Relaxed structures: PtNi3Cu3Al

In PtNi3Cu3Al, every Pt atom was replaced by Rh or Ag. Each began in the structure of PtNi3Cu3Al, and the atoms and the lattice relaxed within its symmetry.

PtNi3Cu3Al (R3m), unstable to distortion according to a learned potential, relaxed in PBEsol:
{"group": "R3m", "cell": {"a": 4.043, "c": 19.868}, "sites": [["Al", "3a", 0, 0, 0.0044], ["Cu", "3a", 0, 0, 0.2476], ["Cu", "3a", 0, 0, 0.6276], ["Cu", "3a", 0, 0, 0.8789], ["Ni", "3a", 0, 0, 0.1211], ["Ni", "3a", 0, 0, 0.3716], ["Ni", "3a", 0, 0, 0.7516], ["Pt", "3a", 0, 0, 0.4971]]}

PtNi3Cu3Al (R3m), unstable to distortion according to a learned potential, relaxed in HSE06:
{"group": "R3m", "cell": {"a": 4.071, "c": 20.034}, "sites": [["Al", "3a", 0, 0, 0.0074], ["Cu", "3a", 0, 0, 0.2474], ["Cu", "3a", 0, 0, 0.6271], ["Cu", "3a", 0, 0, 0.8788], ["Ni", "3a", 0, 0, 0.122], ["Ni", "3a", 0, 0, 0.3706], ["Ni", "3a", 0, 0, 0.7503], ["Pt", "3a", 0, 0, 0.4964]]}

RhNi3Cu3Al (R3m), unstable to distortion according to a learned potential, relaxed in r2SCAN:
{"group": "R3m", "cell": {"a": 4.037, "c": 19.769}, "sites": [["Al", "3a", 0, 0, 0.0047], ["Cu", "3a", 0, 0, 0.2474], ["Cu", "3a", 0, 0, 0.6269], ["Cu", "3a", 0, 0, 0.8784], ["Ni", "3a", 0, 0, 0.1226], ["Ni", "3a", 0, 0, 0.3721], ["Ni", "3a", 0, 0, 0.7519], ["Rh", "3a", 0, 0, 0.496]]}

RhNi3Cu3Al (R3m), unstable to distortion according to a learned potential, relaxed in PBEsol:
{"group": "R3m", "cell": {"a": 4.027, "c": 19.709}, "sites": [["Al", "3a", 0, 0, 0.9955], ["Cu", "3a", 0, 0, 0.1217], ["Cu", "3a", 0, 0, 0.3731], ["Cu", "3a", 0, 0, 0.7529], ["Ni", "3a", 0, 0, 0.2477], ["Ni", "3a", 0, 0, 0.6278], ["Ni", "3a", 0, 0, 0.8774], ["Rh", "3a", 0, 0, 0.5039]]}

RhNi3Cu3Al (R3m), unstable to distortion according to a learned potential, relaxed in HSE06:
{"group": "R3m", "cell": {"a": 4.053, "c": 19.857}, "sites": [["Al", "3a", 0, 0, 0.0074], ["Cu", "3a", 0, 0, 0.2469], ["Cu", "3a", 0, 0, 0.6266], ["Cu", "3a", 0, 0, 0.8783], ["Ni", "3a", 0, 0, 0.1236], ["Ni", "3a", 0, 0, 0.3709], ["Ni", "3a", 0, 0, 0.7518], ["Rh", "3a", 0, 0, 0.4946]]}

AgNi3Cu3Al (R3m), unstable to distortion according to a learned potential, relaxed in PBEsol:
{"group": "R3m", "cell": {"a": 4.056, "c": 20.009}, "sites": [["Ag", "3a", 0, 0, 0.4987], ["Al", "3a", 0, 0, 0.0041], ["Cu", "3a", 0, 0, 0.2489], ["Cu", "3a", 0, 0, 0.6284], ["Cu", "3a", 0, 0, 0.8787], ["Ni", "3a", 0, 0, 0.1197], ["Ni", "3a", 0, 0, 0.3713], ["Ni", "3a", 0, 0, 0.7503]]}

AgNi3Cu3Al (R3m), unstable to distortion according to a learned potential, relaxed in HSE06:
{"group": "R3m", "cell": {"a": 4.096, "c": 20.247}, "sites": [["Ag", "3a", 0, 0, 0.5024], ["Al", "3a", 0, 0, 0.9926], ["Cu", "3a", 0, 0, 0.1211], ["Cu", "3a", 0, 0, 0.3716], ["Cu", "3a", 0, 0, 0.7514], ["Ni", "3a", 0, 0, 0.2508], ["Ni", "3a", 0, 0, 0.6305], ["Ni", "3a", 0, 0, 0.8796]]}
